Relaxed structures: Sn2SSe

Biaxial strain was applied to Sn2SSe in the (001) plane. Positive strain is tensile. Indices refer to the conventional cell of the ordered crystal (Pmm2). On the cubic axes of the simpler crystal in which S and Se aren't told apart, (001) is of the type {110}. The atoms and the rest of the lattice relaxed, so that the only stress is the imposed one.

Sn2SSe (Pmm2), -2% biaxial strain in the (001) plane, relaxed in PBE (Quantum ESPRESSO):
{"group": "Pmm2", "cell": {"a": 4.109, "b": 5.842, "c": 4.37}, "sites": [["S", "1c", 0.5, 0, 0.7842], ["Se", "1b", 0, 0.5, 0.2693], ["Sn", "1a", 0, 0, 0.2069], ["Sn", "1d", 0.5, 0.5, 0.7396]]}

Sn2SSe (Pmm2), -1% biaxial strain in the (001) plane, relaxed in PBE (Quantum ESPRESSO):
{"group": "Pmm2", "cell": {"a": 4.151, "b": 5.901, "c": 4.329}, "sites": [["S", "1c", 0.5, 0, 0.7841], ["Se", "1b", 0, 0.5, 0.267], ["Sn", "1a", 0, 0, 0.2079], ["Sn", "1d", 0.5, 0.5, 0.7411]]}

Sn2SSe (Pmm2), +1% biaxial strain in the (001) plane, relaxed in PBE (Quantum ESPRESSO):
{"group": "Pmm2", "cell": {"a": 4.235, "b": 6.02, "c": 4.257}, "sites": [["S", "1c", 0.5, 0, 0.7844], ["Se", "1b", 0, 0.5, 0.2633], ["Sn", "1a", 0, 0, 0.2084], ["Sn", "1d", 0.5, 0.5, 0.7439]]}

Sn2SSe (Pmm2), +2% biaxial strain in the (001) plane, relaxed in PBE (Quantum ESPRESSO):
{"group": "Pmm2", "cell": {"a": 4.277, "b": 6.08, "c": 4.224}, "sites": [["S", "1c", 0.5, 0, 0.7848], ["Se", "1b", 0, 0.5, 0.2617], ["Sn", "1a", 0, 0, 0.2083], ["Sn", "1d", 0.5, 0.5, 0.7451]]}

Sn2SSe (Pmm2), +2% biaxial strain in the (001) plane, other dimensions held, relaxed in PBE (Quantum ESPRESSO):
{"group": "Pmm2", "cell": {"a": 4.277, "b": 6.08, "c": 4.292}, "sites": [["S", "1c", 0.5, 0, 0.7896], ["Se", "1b", 0, 0.5, 0.2692], ["Sn", "1a", 0, 0, 0.2028], ["Sn", "1d", 0.5, 0.5, 0.7384]]}
